Computed properties of SrZn3Al (I4mm)

The starting structure is a calculated one from the Alexandria database (agm003719845).

How was it computed?
The DFT code relaxed the cell in r2SCAN, with the DFT code's soft PAW datasets, plane waves to 500 eV, Gaussian smearing of 0.1 eV. A copy was also relaxed with the hybrid HSE06.

Computing times, on virtual CPUs of a shared AMD EPYC server
Method | k-points | One run
r2SCAN | 9×9×9 | 48 s on 1 CPU
r2SCAN+rVV10 | 9×9×9 | 47 s on 2 CPUs
HSE06 | 7×7×7 | 46 s on 4 CPUs
One run is the wall time to compute the 5-atom cell from scratch, at fixed geometry with those k-points, plus any analysis of its bands, orbitals and charges, which differs between methods.

The plasma energy is the unscreened one, from the bands' slopes on the Fermi surface, which was sampled on a fine grid of its own, and not on the k-mesh. It is not the plasmon's energy, which is shifted by transitions between bands. Among metals that have been measured, Drude fits to optical data mostly come within 10% of such values for simple and noble metals. They are up to about 40% lower for transition metals and their compounds, and lower still for strongly correlated ones. The mean over directions is a root mean square. The product ρλ of resistivity and mean free path follows from the Fermi surface alone, which was sampled on a fine grid of its own, and not on the k-mesh. It assumes one mean free path λ for all electrons, and gives neither ρ nor λ by itself. The smaller it is, the less resistivity a thin film's or wire's surfaces add. As a guide to real films it is rough: among metals that have been measured, fits to resistivity against thickness match it for some, and are larger for most, at times tenfold. The mean over directions is a harmonic one. HSE06 tends to make a metal's bands too wide and its moments too large, so a GGA is often nearer to measurement.

Where are the atoms?
The crystal is tetragonal (I4mm). Its primitive cell in extended XYZ format, in Å:
5
Lattice="0 -4.397 0 -4.397 0 0 2.1985 -2.1985 -5.3026" pbc="T T T"
Al 0 -4.397 -3.959
Zn -2.198 -2.198 -1.256
Zn -2.198 -4.397 -2.61
Zn 0 -2.198 -2.61
Sr -2.198 -2.198 -5.297

What is known of its stability?
At 0 K, PBEsol in a DFT program finds an imaginary vibration in a supercell of 1080 atoms, which may only come from too few k-points, though HSE06 finds no imaginary vibration at the zone centre.

What does the calculation predict?
Property | Method and value
Formation energy (eV/atom) | r2SCAN gives −0.247, HSE06 gives −0.204
Volume per atom (Å³) | r2SCAN gives 20.50, HSE06 gives 21.24
Drude plasma energy (mean over directions), in eV | r2SCAN gives 6.07
Resistivity times mean free path, ρλ (mean over directions), in 10⁻¹⁶ Ω m² | r2SCAN gives 11.3

It has no band gap in r2SCAN. It has none in HSE06 either.